Relaxed structures: Ti5CP4

One point defect at a time was put into Ti5CP4: P vacancy (site 1 of 2); Ti vacancy (site 3 of 3). The perfect cell has 30 atoms. Its lattice was held, and the atoms relaxed.

Ti5CP4 (C2/m), relaxed in PBEsol (Quantum ESPRESSO):
{"group": "C2/m", "cell": {"a": 5.818, "b": 3.359, "c": 14.332, "beta": 97.78}, "sites": [["C", "2d", 0, 0.5, 0.5], ["P", "4i", 0.1039, 0, 0.3119], ["P", "4i", 0.2012, 0.5, 0.1037], ["Ti", "2a", 0, 0, 0], ["Ti", "4i", 0.0977, 0.5, 0.7931], ["Ti", "4i", 0.1927, 0, 0.5776]]}

A neutral P vacancy (site 1 of 2) in Ti5CP4 (C2/m), 30-atom cell, relaxed in PBEsol (Quantum ESPRESSO):
29
Lattice="-5.0387 -2.9091 0 0 -5.8182 0 1.6796 0.9697 14.1998" pbc="T T T"
Ti -3.358 -5.817 0.032
Ti -1.681 -2.91 0.018
Ti 0.001 0 0.032
P -1.678 -4.803 1.508
P -3.319 -1.961 1.508
P -0.041 -1.963 1.508
Ti -1.68 -6.655 2.91
Ti -3.473 -3.945 2.907
Ti 0.115 -3.946 2.91
P -3.36 -5.817 4.431
P 0.001 -0.001 4.431
Ti -3.483 -7.686 6.006
Ti -1.68 -4.992 6.006
Ti 0.123 -1.869 6.007
C -3.348 -3.872 7.069
C -0.012 -3.873 7.069
C -1.681 -0.983 7.069
Ti -1.682 -2.91 8.098
Ti -3.358 -5.819 8.245
Ti -0.001 -5.816 8.245
P -1.679 -4.82 9.764
P -3.334 -1.954 9.764
P -0.024 -1.953 9.761
Ti -1.675 -6.78 11.247
Ti -3.372 -3.886 11.248
Ti 0.009 -3.878 11.247
P -3.354 -5.821 12.745
P 0 -5.813 12.745
P -1.684 -2.912 12.735

A neutral Ti vacancy (site 3 of 3) in Ti5CP4 (C2/m), 30-atom cell, relaxed in PBEsol (Quantum ESPRESSO):
29
Lattice="-5.0387 -2.9091 0 0 -5.8182 0 1.6796 0.9697 14.1998" pbc="T T T"
Ti -3.359 -5.809 0.017
Ti -5.031 -2.914 0.017
Ti -1.688 -2.914 0.007
P -3.358 -7.753 1.473
P -1.675 -4.85 1.473
P -0.004 -1.942 1.473
Ti -3.354 -3.876 2.93
Ti -0.002 -3.876 2.935
Ti -1.678 -0.973 2.935
P -3.359 -5.817 4.466
P -1.68 -2.909 4.452
P 0.001 -0.001 4.466
Ti -1.681 -4.743 6.131
Ti -3.269 -1.994 6.131
Ti -0.093 -1.993 6.133
C -1.681 -6.647 7.074
C 0.121 -3.951 7.074
C -3.482 -3.949 7.073
Ti -3.358 -5.82 8.283
Ti -0.001 -5.817 8.283
P -1.68 -4.714 9.696
P -3.242 -2.007 9.696
P -0.115 -2.006 9.696
Ti -1.68 -6.754 11.164
Ti -3.387 -3.895 11.164
Ti 0.029 -3.897 11.164
P -3.359 -5.819 12.705
P 0 -5.817 12.705
P -1.679 -2.909 12.681
